Relaxed structures: IrZn15

In IrZn15, one Zn atom in 45 (site 1 of 5) was replaced by Ag or Cd. All runs used one cell of 48 atoms, in which the atoms and the lattice relaxed.

IrZn15 (P-6m2), relaxed in r2SCAN:
{"group": "P-6m2", "cell": {"a": 5.468, "c": 8.598}, "sites": [["Ir", "1a", 0, 0, 0], ["Zn", "1b", 0, 0, 0.5], ["Zn", "2i", "2/3", "1/3", 0.2585], ["Zn", "3j", 0.5034, 0.0068, 0], ["Zn", "3k", 0.0032, 0.5016, 0.5], ["Zn", "6n", 0.1659, 0.3319, 0.2481]]}

IrZn15 (P-6m2), relaxed in PBEsol:
{"group": "P-6m2", "cell": {"a": 5.445, "c": 8.563}, "sites": [["Ir", "1a", 0, 0, 0], ["Zn", "1b", 0, 0, 0.5], ["Zn", "2i", "2/3", "1/3", 0.2584], ["Zn", "3j", 0.5034, 0.0068, 0], ["Zn", "3k", 0.0032, 0.5016, 0.5], ["Zn", "6n", 0.1661, 0.3322, 0.2483]]}

IrZn15 (P-6m2), relaxed in HSE06:
{"group": "P-6m2", "cell": {"a": 5.546, "c": 8.717}, "sites": [["Ir", "1a", 0, 0, 0], ["Zn", "1b", 0, 0, 0.5], ["Zn", "2i", "2/3", "1/3", 0.2597], ["Zn", "3j", 0.5038, 0.0076, 0], ["Zn", "3k", 0.0044, 0.5022, 0.5], ["Zn", "6n", 0.1649, 0.3298, 0.2459]]}

Ag substituting for Zn (site 1 of 5) in IrZn15 (P-6m2), 1 in 45, relaxed in r2SCAN:
{"group": "P-62m", "cell": {"a": 9.472, "c": 8.633}, "sites": [["Ag", "1b", 0, 0, 0.5], ["Ir", "1a", 0, 0, 0], ["Ir", "2c", "1/3", "2/3", 0], ["Zn", "2d", "1/3", "2/3", 0.5], ["Zn", "3f", 0, 0.4967, 0], ["Zn", "3g", 0, 0.5005, 0.5], ["Zn", "6i", 0, 0.3326, 0.2586], ["Zn", "6i", 0, 0.8318, 0.245], ["Zn", "6j", 0.1632, 0.3342, 0], ["Zn", "6k", 0.166, 0.8299, 0.5], ["Zn", "12l", 0.1674, 0.6665, 0.2473]]}

Ag substituting for Zn (site 1 of 5) in IrZn15 (P-6m2), 1 in 45, relaxed in PBEsol:
{"group": "P-62m", "cell": {"a": 9.427, "c": 8.602}, "sites": [["Ag", "1b", 0, 0, 0.5], ["Ir", "1a", 0, 0, 0], ["Ir", "2c", "1/3", "2/3", 0], ["Zn", "2d", "1/3", "2/3", 0.5], ["Zn", "3f", 0, 0.4968, 0], ["Zn", "3g", 0, 0.5008, 0.5], ["Zn", "6i", 0, 0.333, 0.2584], ["Zn", "6i", 0, 0.832, 0.2455], ["Zn", "6j", 0.1631, 0.334, 0], ["Zn", "6k", 0.1661, 0.8302, 0.5], ["Zn", "12l", 0.1674, 0.6669, 0.2476]]}

Ag substituting for Zn (site 1 of 5) in IrZn15 (P-6m2), 1 in 45, relaxed in HSE06:
{"group": "P-62m", "cell": {"a": 9.602, "c": 8.755}, "sites": [["Ag", "1b", 0, 0, 0.5], ["Ir", "1a", 0, 0, 0], ["Ir", "2c", "1/3", "2/3", 0], ["Zn", "2d", "1/3", "2/3", 0.5], ["Zn", "3f", 0, 0.4966, 0], ["Zn", "3g", 0, 0.5014, 0.5], ["Zn", "6i", 0, 0.3329, 0.2595], ["Zn", "6i", 0, 0.8336, 0.2433], ["Zn", "6j", 0.1629, 0.3341, 0], ["Zn", "6k", 0.1652, 0.83, 0.5], ["Zn", "12l", 0.1686, 0.6669, 0.2453]]}

Cd substituting for Zn (site 1 of 5) in IrZn15 (P-6m2), 1 in 45, relaxed in r2SCAN:
{"group": "P-62m", "cell": {"a": 9.507, "c": 8.625}, "sites": [["Cd", "1b", 0, 0, 0.5], ["Ir", "1a", 0, 0, 0], ["Ir", "2c", "1/3", "2/3", 0], ["Zn", "2d", "1/3", "2/3", 0.5], ["Zn", "3f", 0, 0.4962, 0], ["Zn", "3g", 0, 0.4992, 0.5], ["Zn", "6i", 0, 0.331, 0.2592], ["Zn", "6i", 0, 0.8291, 0.2421], ["Zn", "6j", 0.163, 0.3354, 0], ["Zn", "6k", 0.1669, 0.826, 0.5], ["Zn", "12l", 0.1671, 0.665, 0.247]]}

Cd substituting for Zn (site 1 of 5) in IrZn15 (P-6m2), 1 in 45, relaxed in PBEsol:
{"group": "P-62m", "cell": {"a": 9.292, "c": 8.955}, "sites": [["Cd", "1b", 0, 0, 0.5], ["Ir", "1a", 0, 0, 0], ["Ir", "2c", "1/3", "2/3", 0], ["Zn", "2d", "1/3", "2/3", 0.5], ["Zn", "3f", 0, 0.4972, 0], ["Zn", "3g", 0, 0.5001, 0.5], ["Zn", "6i", 0, 0.3318, 0.2626], ["Zn", "6i", 0, 0.8304, 0.2403], ["Zn", "6j", 0.1634, 0.3346, 0], ["Zn", "6k", 0.1673, 0.826, 0.5], ["Zn", "12l", 0.1672, 0.6658, 0.2445]]}

Cd substituting for Zn (site 1 of 5) in IrZn15 (P-6m2), 1 in 45, relaxed in HSE06:
{"group": "P-62m", "cell": {"a": 9.639, "c": 8.749}, "sites": [["Cd", "1b", 0, 0, 0.5], ["Ir", "1a", 0, 0, 0], ["Ir", "2c", "1/3", "2/3", 0], ["Zn", "2d", "1/3", "2/3", 0.5], ["Zn", "3f", 0, 0.4962, 0], ["Zn", "3g", 0, 0.5003, 0.5], ["Zn", "6i", 0, 0.3318, 0.2602], ["Zn", "6i", 0, 0.8314, 0.2407], ["Zn", "6j", 0.1625, 0.3352, 0], ["Zn", "6k", 0.1664, 0.8262, 0.5], ["Zn", "12l", 0.1684, 0.6657, 0.2449]]}
